Relaxed structures: Ag6BiAsO8

In Ag6BiAsO8, every As atom was replaced by P or Sb. Each began in the structure of Ag6BiAsO8, and the atoms and the lattice relaxed within its symmetry.

Ag6BiAsO8 (R3), relaxed in TM (VASP):
{"group": "R3", "cell": {"a": 8.002, "c": 12.027}, "sites": [["Ag", "9b", 0.0065, 0.2209, 0.9973], ["Ag", "9b", 0.0707, 0.6715, 0.1631], ["As", "3a", 0, 0, 0.7176], ["Bi", "3a", 0, 0, 0.2718], ["O", "3a", 0, 0, 0.4891], ["O", "3a", 0, 0, 0.8598], ["O", "9b", 0.1713, 0.4108, 0.8402], ["O", "9b", 0.1745, 0.7465, 0.3434]]}

Ag6BiPO8 (R3), relaxed in PBEsol (VASP):
{"group": "R3", "cell": {"a": 8.403, "c": 10.919}, "sites": [["Ag", "9b", 0.0071, 0.2531, 0.9862], ["Ag", "9b", 0.0925, 0.6862, 0.1608], ["Bi", "3a", 0, 0, 0.2562], ["O", "3a", 0, 0, 0.465], ["O", "3a", 0, 0, 0.8873], ["O", "9b", 0.2005, 0.4071, 0.8291], ["O", "9b", 0.2035, 0.0995, 0.6968], ["P", "3a", 0, 0, 0.7432]]}

Ag6BiSbO8 (R3), relaxed in PBEsol (VASP):
{"group": "R3", "cell": {"a": 8.451, "c": 11.12}, "sites": [["Ag", "9b", 0.0014, 0.7367, 0.5014], ["Ag", "9b", 0.0214, 0.2464, 0.9881], ["Bi", "3a", 0, 0, 0.2646], ["O", "3a", 0, 0, 0.5179], ["O", "3a", 0, 0, 0.8796], ["O", "9b", 0.1756, 0.7761, 0.3479], ["O", "9b", 0.1927, 0.4193, 0.8303], ["Sb", "3a", 0, 0, 0.7049]]}

Ag6BiSbO8 (R3), relaxed in TM (VASP):
{"group": "R3", "cell": {"a": 8.125, "c": 11.907}, "sites": [["Ag", "9b", 0.0064, 0.7295, 0.5018], ["Ag", "9b", 0.014, 0.2209, 0.9939], ["Bi", "3a", 0, 0, 0.2705], ["O", "3a", 0, 0, 0.5206], ["O", "3a", 0, 0, 0.8568], ["O", "9b", 0.1505, 0.7576, 0.3424], ["O", "9b", 0.1692, 0.4172, 0.8376], ["Sb", "3a", 0, 0, 0.695]]}

Ag6BiSbO8 (R3), held on the lattice of Ag6BiAsO8, relaxed in r2SCAN (VASP):
{"group": "R3", "cell": {"a": 8.225, "c": 11.739}, "sites": [["Ag", "9b", 0.0052, 0.7327, 0.5013], ["Ag", "9b", 0.0144, 0.2249, 0.9927], ["Bi", "3a", 0, 0, 0.2677], ["O", "3a", 0, 0, 0.5213], ["O", "3a", 0, 0, 0.8604], ["O", "9b", 0.1556, 0.7574, 0.3438], ["O", "9b", 0.1795, 0.4194, 0.8366], ["Sb", "3a", 0, 0, 0.6975]]}

Ag6BiSbO8 (R3), held on the lattice of Ag6BiAsO8, relaxed in PBEsol (VASP) (doubtful: it relaxed to a cell whose proportions differ from the given one's by over 8%):
{"group": "R3", "cell": {"a": 8.413, "c": 11.063}, "sites": [["Ag", "9b", 0.0218, 0.247, 0.9879], ["Ag", "9b", 0.0695, 0.6667, 0.1678], ["Bi", "3a", 0, 0, 0.2655], ["O", "3a", 0, 0, 0.5176], ["O", "3a", 0, 0, 0.8807], ["O", "9b", 0.1775, 0.7792, 0.3482], ["O", "9b", 0.1925, 0.419, 0.8298], ["Sb", "3a", 0, 0, 0.7053]]}

Ag6BiSbO8 (R3), held on the lattice of Ag6BiAsO8, relaxed in TM (VASP):
{"group": "R3", "cell": {"a": 8.008, "c": 12.01}, "sites": [["Ag", "9b", 0.0064, 0.7278, 0.502], ["Ag", "9b", 0.0131, 0.2196, 0.9943], ["Bi", "3a", 0, 0, 0.2713], ["O", "3a", 0, 0, 0.5216], ["O", "3a", 0, 0, 0.8549], ["O", "9b", 0.1461, 0.7562, 0.3421], ["O", "9b", 0.1629, 0.4165, 0.8376], ["Sb", "3a", 0, 0, 0.6946]]}
